Computed properties of W3MoTe7Se (Pm)

W3MoTe7Se was built from W3MoTe8 (Pm; itself made from WTe2 by substitution) by replacing 12.5% of the Te by Se in an ordered pattern.

The DFT code relaxed the cell in PBE+D3(BJ), with the DFT code's soft PAW datasets, plane waves to 420 eV, Gaussian smearing of 0.1 eV. That geometry also served for r2SCAN.

Computing times, on virtual CPUs of a shared Intel Xeon (Granite Rapids) server
Method | k-points | One run
PBE+D3(BJ) | 5×10×3 | 3.3 min on 2 CPUs
r2SCAN | 5×10×3 | 6.4 min on 1 CPU
HSE06 | 3×5×2 | 2.4 min on 8 CPUs
One run is the wall time to compute the 12-atom cell from scratch, at fixed geometry with those k-points, plus any analysis of its bands, orbitals and charges, which differs between methods.

The density of states is a broadened average over interpolated bands, and can be 20% or more from the value at the Fermi level itself.

The crystal is monoclinic (Pm). Its primitive cell in extended XYZ format, in Å:
12
Lattice="-6.1987 0 -0.1031 0 3.4543 0 -0.2227 0 -13.5268" pbc="T T T"
Mo -0.463 1.727 -6.503
Se -1.141 1.727 -1.256
Te -5.092 0 -8.159
Te -2.025 1.727 -8.735
Te -4.206 0 -2.147
Te -1.13 0 -4.516
Te -5.476 1.727 -11.527
Te -2.351 0 -12.033
Te -4.244 1.727 -5.25
W -6.112 0 -13.524
W -3.596 1.727 -0.149
W -2.671 0 -6.756

Method | Formation energy (eV/atom) | Volume per atom (Å³) | Density of states within 0.4 eV of E_F (states/eV per atom)
PBE+D3(BJ) | −0.152 | 24.13 | 0.30
r2SCAN | n/a | n/a | 0.25

It has no band gap in PBE+D3(BJ), and the states at the Fermi level are mainly Te p and W d.

Its PBE+D3(BJ) energy of mixing from W3MoTe8 and W3MoSe8 in the Pm structure is +15 meV/atom.